Relaxed structures: Sn3Te4

In Sn3Te4, every Sn atom was replaced by Ni or Pb. Each began in the structure of Sn3Te4, and the atoms and the lattice relaxed within its symmetry.

Sn3Te4 (C2/m), relaxed in vdW-DF2 (VASP) (doubtful: it relaxed to a cell whose proportions differ from the given one's by over 8%):
{"group": "C2/m", "cell": {"a": 8.222, "b": 4.685, "c": 13.914, "beta": 93.56}, "sites": [["Sn", "2a", 0, 0, 0], ["Sn", "4i", 0.0776, 0.5, 0.7128], ["Te", "4i", 0.0939, 0, 0.4077], ["Te", "4i", 0.1889, 0.5, 0.1346]]}

Ni3Te4 (R-3m), relaxed in PBEsol (our DFT code):
{"group": "R-3m", "cell": {"a": 3.711, "c": 34.47}, "sites": [["Ni", "3a", 0, 0, 0], ["Ni", "6c", 0, 0, 0.4232], ["Te", "6c", 0, 0, 0.128], ["Te", "6c", 0, 0, 0.2892]]}

Ni3Te4 (started in R-3m), relaxed in HSE06 (our DFT code):
{"group": "C2/m", "cell": {"a": 6.503, "b": 3.763, "c": 11.667, "beta": 100.63}, "sites": [["Ni", "2a", 0, 0, 0], ["Ni", "4i", 0.0789, 0.5, 0.7347], ["Te", "4i", 0.1252, 0, 0.3796], ["Te", "4i", 0.2118, 0.5, 0.1335]]}

Pb3Te4 (C2/m), relaxed in vdW-DF2 (VASP):
{"group": "C2/m", "cell": {"a": 8.591, "b": 4.836, "c": 13.897, "beta": 93.12}, "sites": [["Pb", "2a", 0, 0, 0], ["Pb", "4i", 0.0991, 0.5, 0.7175], ["Te", "4i", 0.068, 0, 0.4075], ["Te", "4i", 0.1825, 0.5, 0.1374]]}

Pb3Te4 (C2/m), relaxed in r2SCAN (VASP):
{"group": "C2/m", "cell": {"a": 8.205, "b": 4.651, "c": 13.424, "beta": 93.03}, "sites": [["Pb", "2a", 0, 0, 0], ["Pb", "4i", 0.1032, 0.5, 0.7185], ["Te", "4i", 0.0689, 0, 0.4075], ["Te", "4i", 0.1839, 0.5, 0.1374]]}

Pb3Te4 (C2/m), relaxed in HSE06 (our DFT code):
{"group": "C2/m", "cell": {"a": 8.231, "b": 4.654, "c": 13.351, "beta": 92.78}, "sites": [["Pb", "2a", 0, 0, 0], ["Pb", "4i", 0.1074, 0.5, 0.7196], ["Te", "4i", 0.0628, 0, 0.4064], ["Te", "4i", 0.1821, 0.5, 0.1375]]}

Ni3Te4 (C2/m), held on the lattice of Sn3Te4, relaxed in PBEsol (our DFT code):
{"group": "C2/m", "cell": {"a": 7.417, "b": 4.261, "c": 13.803, "beta": 99.11}, "sites": [["Ni", "2a", 0, 0, 0], ["Ni", "4i", 0.2429, 0.5, 0.2598], ["Te", "4i", 0.0819, 0.5, 0.7135], ["Te", "4i", 0.1909, 0.5, 0.0833]]}

Ni3Te4 (C2/m), held on the lattice of Sn3Te4, relaxed in vdW-DF2 (VASP):
{"group": "C2/m", "cell": {"a": 8.219, "b": 4.685, "c": 13.917, "beta": 93.57}, "sites": [["Ni", "2a", 0, 0, 0], ["Ni", "4i", 0.1896, 0.5, 0.2641], ["Te", "4i", 0.14, 0.5, 0.7059], ["Te", "4i", 0.1709, 0.5, 0.0842]]}
